Computed properties of SrAgPtSi2 (I-4m2)

SrAgPtSi2 was modelled from SrAgCuSi2 (I-4m2) by replacing Cu by Pt.

Structure relaxed by r2SCAN in our DFT code. Relaxed separately: the hybrid HSE06 (our DFT code).

Computing times, on virtual CPUs of a shared AMD EPYC server
Method | k-points | One run
r2SCAN (our DFT code) | 9×9×9 | 57 s on 1 CPU
rMS-RPBEl (VASP) | 9×9×9 | not given
r2SCAN+SOC (our DFT code) | 9×9×9 | 1.9 min on 1 CPU
HSE06 (our DFT code) | 7×7×7 | 44 s on 4 CPUs
One run is the wall time to compute the 5-atom cell from scratch, at fixed geometry with those k-points, plus any analysis of its bands, orbitals and charges, which differs between methods.

The plasma energy is the unscreened one, from the bands' slopes on the Fermi surface, which was sampled on a fine grid of its own, and not on the k-mesh. It is not the plasmon's energy, which is shifted by transitions between bands. Among metals that have been measured, Drude fits to optical data mostly come within 10% of such values for simple and noble metals. They are up to about 40% lower for transition metals and their compounds, and lower still for strongly correlated ones. The mean over directions is a root mean square. Spin-orbit coupling can matter with Pt: in tests on metals with 5d elements, it lowered the plasma energy by 5% typically and 17% at most. The resistivity is only the part that phonons cause in a perfect, ordered crystal, by the Boltzmann equation with harmonic phonons and no thermal expansion. In tests, half of 74 compounds measured 1.1 to 2 times r2SCAN's value, or 1.2 to 2.1 times PBEsol's, in part from their defects. A quarter measured more, carbides often several times as much, and a few about a third less than was computed. Spin-orbit coupling is left out, and can matter with Pt: in tests with Ta, W, Re, Ir and Pt, leaving it out put the resistivity 4 to 36% low. The mean over directions is the inverse of the mean conductivity, and is near a polycrystal's value. HSE06 tends to make a metal's bands too wide and its moments too large, so a GGA is often nearer to measurement.

The crystal is tetragonal (I-4m2). Its primitive cell in POSCAR format:
SrAgPtSi2
1.0
-4.3632 0 0
0 4.3632 0
2.1816 -2.1816 -5.0216
Si Pt Sr Ag
2 1 1 1
Direct
0.6213 0.6213 0.2426
0.3787 0.3787 0.7574
0.25 0.75 0.5
0 0 0
0.75 0.25 0.5

At 0 K, r2SCAN finds no imaginary vibration in a supercell of 135 atoms.

Method | Formation energy (eV/atom) | Volume per atom (Å³) | Resistivity from phonons at 300 K (mean over directions), in μΩ cm | Drude plasma energy (mean over directions), in eV
r2SCAN | −0.580 | 19.12 | 23.0 | 5.16
HSE06 | −0.558 | 19.06 | n/a | n/a

It has no band gap in r2SCAN. It has none in HSE06 either.